ZrNiB4 (Cmmm)

The starting structure is a calculated one, made by putting other elements into a structure from the Materials Project or the Crystallography Open Database and relaxing it with the learned potential PET-OMat.

We optimised the atoms and lattice with plane-wave PBEsol in our DFT code, keeping the symmetry. For comparison we relaxed it with the machine-learned potential PET-OMat-S.

Computing times, on virtual CPUs of a shared AMD EPYC server
Method | k-points | One run
PBEsol (our DFT code) | 6×6×10 | 27 s on 1 CPU
r2SCAN (our DFT code) | 6×6×10 | 62 s on 1 CPU
TM (VASP) | 6×6×10 | not given
HSE06 (our DFT code) | 6×6×10 | 69 s on 6 CPUs
HISS (our DFT code) | 6×6×10 | 55 s on 6 CPUs
PET-OMat-S | n/a | under 1 s on 1 CPU
PBEsol+DMFT (w2dynamics) | 10×6×6 | not given
One run is the wall time to compute the 12-atom cell from scratch, at fixed geometry with those k-points, plus any analysis of its bands, orbitals and charges, which differs between methods. DMFT's k-points and times are for primitive cells, which can have fewer atoms, and one run covers its bands and all the iterations of its loop.

The properties listed below are for a state with no moment on Ni. The resistivity is only the part that phonons cause in a perfect, ordered crystal, by the Boltzmann equation with harmonic phonons and no thermal expansion. In tests, half of 74 compounds measured 1.1 to 2 times r2SCAN's value, or 1.2 to 2.1 times PBEsol's, in part from their defects. A quarter measured more, carbides often several times as much, and a few about a third less than was computed. The mean over directions is the inverse of the mean conductivity, and is near a polycrystal's value.

Property | Method and value
Formation energy (eV/atom) | PBEsol gives −0.634, PET-OMat-S gives −0.576
Volume per atom (Å³) | PBEsol gives 8.72, PET-OMat-S gives 8.92
Resistivity from phonons at 300 K (mean over directions), in μΩ cm | PBEsol gives 23.9
Bulk modulus (GPa) | PBEsol gives 254, PET-OMat-S gives 234

It has no band gap in PBEsol, and the states at the Fermi level are mainly Ni d and B p. It has none in HSE06 or HISS either. Dynamical mean-field theory (PBEsol+DMFT in w2dynamics; U = 8.5 eV and J = 0.93 eV on Ni d) describes the paramagnet at 600 K. Such results depend on U and J. The paramagnet is a Fermi liquid. It has a mass enhancement of 1.1 and no large unscreened d moment.

At 0 K, PBEsol finds no imaginary vibration in a supercell of 192 atoms.

Orthorhombic, Cmmm (No. 65), with a = 7.108 Å, b = 9.090 Å, c = 3.240 Å
B 4h (0.121, 0, 1/2), 4j (0, 0.405, 1/2), 8q (0.275, 0.158, 1/2)
Ni 4g (0.323, 0, 0)
Zr 4i (0, 0.197, 0)